Relaxed structures: NaLiTa2O6

In NaLiTa2O6, one Na atom in 4 was replaced by Mg or Pb. All runs used one cell of 40 atoms, in which the atoms and the lattice relaxed.

Mg substituting for Na in NaLiTa2O6 (R3), 1 in 4, relaxed in PBE (Quantum ESPRESSO):
{"group": "R3", "cell": {"a": 10.721, "c": 13.881}, "sites": [["Li", "3a", 0, 0, 0.2839], ["Li", "9b", 0.0008, 0.4974, 0.2761], ["Mg", "3a", 0, 0, 0.7834], ["Na", "9b", 0.1664, 0.3385, 0.0893], ["O", "9b", 0.0017, 0.6942, 0.2391], ["O", "9b", 0.0091, 0.2933, 0.7332], ["O", "9b", 0.0273, 0.1588, 0.9018], ["O", "9b", 0.045, 0.8797, 0.3993], ["O", "9b", 0.1308, 0.4629, 0.9049], ["O", "9b", 0.1452, 0.6675, 0.405], ["O", "9b", 0.1683, 0.0303, 0.5667], ["O", "9b", 0.1722, 0.1308, 0.0705], ["Ta", "3a", 0, 0, 0.4932], ["Ta", "3a", 0, 0, 0.9968], ["Ta", "9b", 0.0001, 0.5017, 0.4951], ["Ta", "9b", 0.1671, 0.3378, 0.3249]]}

Pb substituting for Na in NaLiTa2O6 (R3), 1 in 4, relaxed in PBE (Quantum ESPRESSO):
{"group": "R3", "cell": {"a": 10.954, "c": 13.889}, "sites": [["Li", "3a", 0, 0, 0.2866], ["Li", "9b", 0.1674, 0.8323, 0.6179], ["Na", "9b", 0.1653, 0.8313, 0.0856], ["O", "9b", 0.0007, 0.7097, 0.2384], ["O", "9b", 0.001, 0.2029, 0.2383], ["O", "9b", 0.0036, 0.2863, 0.7355], ["O", "9b", 0.0045, 0.7778, 0.7351], ["O", "9b", 0.0403, 0.1668, 0.9028], ["O", "9b", 0.0472, 0.8857, 0.4037], ["O", "9b", 0.1674, 0.0408, 0.5744], ["O", "9b", 0.1694, 0.118, 0.0673], ["Pb", "3a", 0, 0, 0.7455], ["Ta", "3a", 0, 0, 0.4953], ["Ta", "3a", 0, 0, 0.9915], ["Ta", "9b", 0.0051, 0.5016, 0.9914], ["Ta", "9b", 0.1691, 0.8308, 0.828]]}
